Relaxed structures: InSe

In InSe, one Se atom in 16 (site 1 of 2) was replaced by Fe or Cu. All runs used one cell of 32 atoms, in which the atoms and the lattice relaxed.

Fe substituting for Se (site 1 of 2) in InSe (P-6m2), 1 in 16, spin-polarized, relaxed in r2SCAN+rVV10:
{"group": "P3m1", "cell": {"a": 8.035, "c": 16.286}, "sites": [["Fe", "1a", 0, 0, 0.2895], ["In", "1a", 0, 0, 0.0783], ["In", "1a", 0, 0, 0.9089], ["In", "1c", "2/3", "1/3", 0.4151], ["In", "1c", "2/3", "1/3", 0.5843], ["In", "3d", 0.1471, 0.2942, 0.4048], ["In", "3d", 0.163, 0.3261, 0.577], ["In", "3d", 0.5006, 0.0013, 0.0964], ["In", "3d", 0.5015, 0.0029, 0.9242], ["Se", "1a", 0, 0, 0.6622], ["Se", "1b", "1/3", "2/3", 0.1707], ["Se", "1b", "1/3", "2/3", 0.8491], ["Se", "3d", 0.0011, 0.5005, 0.3406], ["Se", "3d", 0.0063, 0.5031, 0.6563], ["Se", "3d", 0.315, 0.1575, 0.1724], ["Se", "3d", 0.342, 0.171, 0.8422]]}

Fe substituting for Se (site 1 of 2) in InSe (P-6m2), 1 in 16, spin-polarized, relaxed in rVV10 (doubtful):
{"group": "P3m1", "cell": {"a": 8.235, "c": 16.111}, "sites": [["Fe", "1a", 0, 0, 0.2814], ["In", "1a", 0, 0, 0.075], ["In", "1a", 0, 0, 0.9006], ["In", "1c", "2/3", "1/3", 0.415], ["In", "1c", "2/3", "1/3", 0.5879], ["In", "3d", 0.1424, 0.2847, 0.399], ["In", "3d", 0.1617, 0.3233, 0.5768], ["In", "3d", 0.5011, 0.0022, 0.1025], ["In", "3d", 0.5022, 0.0043, 0.9242], ["Se", "1a", 0, 0, 0.6665], ["Se", "1b", "1/3", "2/3", 0.1767], ["Se", "1b", "1/3", "2/3", 0.8484], ["Se", "3d", 0, 0.5, 0.3397], ["Se", "3d", 0.0093, 0.5047, 0.6582], ["Se", "3d", 0.3051, 0.1526, 0.178], ["Se", "3d", 0.3452, 0.1726, 0.8377]]}

Cu substituting for Se (site 1 of 2) in InSe (P-6m2), 1 in 16, spin-polarized, relaxed in r2SCAN+rVV10:
{"group": "P3m1", "cell": {"a": 8.024, "c": 16.29}, "sites": [["Cu", "1a", 0, 0, 0.2983], ["In", "1a", 0, 0, 0.0812], ["In", "1a", 0, 0, 0.9119], ["In", "1c", "2/3", "1/3", 0.4139], ["In", "1c", "2/3", "1/3", 0.5829], ["In", "3d", 0.1484, 0.2969, 0.4036], ["In", "3d", 0.1625, 0.3249, 0.5762], ["In", "3d", 0.5017, 0.0034, 0.0966], ["In", "3d", 0.5019, 0.0038, 0.9247], ["Se", "1a", 0, 0, 0.6617], ["Se", "1b", "1/3", "2/3", 0.1694], ["Se", "1b", "1/3", "2/3", 0.8498], ["Se", "3d", 0.0008, 0.5004, 0.3389], ["Se", "3d", 0.0062, 0.5031, 0.6548], ["Se", "3d", 0.3163, 0.1581, 0.1729], ["Se", "3d", 0.3405, 0.1703, 0.8426]]}

Cu substituting for Se (site 1 of 2) in InSe (P-6m2), 1 in 16, spin-polarized, relaxed in rVV10:
{"group": "P3m1", "cell": {"a": 8.222, "c": 16.328}, "sites": [["Cu", "1a", 0, 0, 0.3], ["In", "1a", 0, 0, 0.0803], ["In", "1a", 0, 0, 0.9083], ["In", "1c", "2/3", "1/3", 0.4142], ["In", "1c", "2/3", "1/3", 0.586], ["In", "3d", 0.1498, 0.2996, 0.4039], ["In", "3d", 0.1629, 0.3258, 0.5797], ["In", "3d", 0.5016, 0.0032, 0.0962], ["In", "3d", 0.5016, 0.0032, 0.9214], ["Se", "1a", 0, 0, 0.6655], ["Se", "1b", "1/3", "2/3", 0.1702], ["Se", "1b", "1/3", "2/3", 0.8453], ["Se", "3d", 0, 0.5, 0.338], ["Se", "3d", 0.0058, 0.5029, 0.6592], ["Se", "3d", 0.3162, 0.1581, 0.1734], ["Se", "3d", 0.3404, 0.1702, 0.8383]]}
